Orthorhombic SrSnS2 from first principles

SrSnS2 was modelled from PbSnS2 (Pmm2; itself made from PbS by substitution) by replacing Pb by Sr.

Method
We optimised the atoms and lattice with plane-wave PBEsol in VASP, keeping the symmetry. We then ran LAK (VASP) on the result. For comparison we relaxed it with the machine-learned potential MACE-MPA-0.

Computing times, on virtual CPUs of a shared server
Method | k-points | One run
PBEsol (VASP) | 10×7×9 | 1.8 min on 1 CPU
LAK (VASP) | 10×7×9 | 6.7 min on 2 CPUs
MACE-MPA-0 | n/a | under 1 s on 1 CPU
One run is the wall time to compute the 4-atom cell from scratch, at fixed geometry with those k-points, plus any analysis of its bands, orbitals and charges, which differs between methods.

A machine-learned potential finds that this structure, once disturbed, distorts and gains at least 9 meV per atom. The formation energy's elemental references include the S8 molecule. In LAK, the conduction edge lies off the points of symmetry and was only roughly located, which at times puts the electron mass 10% or more off.

Structure
data_SrSnS2
_symmetry_space_group_name_H-M 'Pmm2'
_symmetry_Int_Tables_number 25
_cell_length_a 4.143
_cell_length_b 5.861
_cell_length_c 4.201
_cell_angle_alpha 90
_cell_angle_beta 90
_cell_angle_gamma 90
loop_
_atom_site_label
_atom_site_fract_x
_atom_site_fract_y
_atom_site_fract_z
S1 0.5 0 0.7957
S2 0 0.5 0.2382
Sn1 0 0 0.2256
Sr1 0.5 0.5 0.7406

Sr has 6 S at 2.94 to 2.96 Å; Sn has 6 S at 2.75 to 3.17 Å.

Properties
Property | PBEsol | MACE-MPA-0 | LAK
Band gap (eV) | 0.16 | n/a | 0.51
Formation energy (eV/atom) | −1.330 | −1.283 | n/a
Volume per atom (Å³) | 25.50 | 27.04 | n/a
Harmonic-mean electron mass (m_e) | n/a | n/a | 0.191
Highest TO phonon at Γ (cm⁻¹) | 236 | 203 | n/a

Stability
At 0 K, PBEsol finds it unstable, with imaginary vibration at the zone centre (down to 93i cm⁻¹).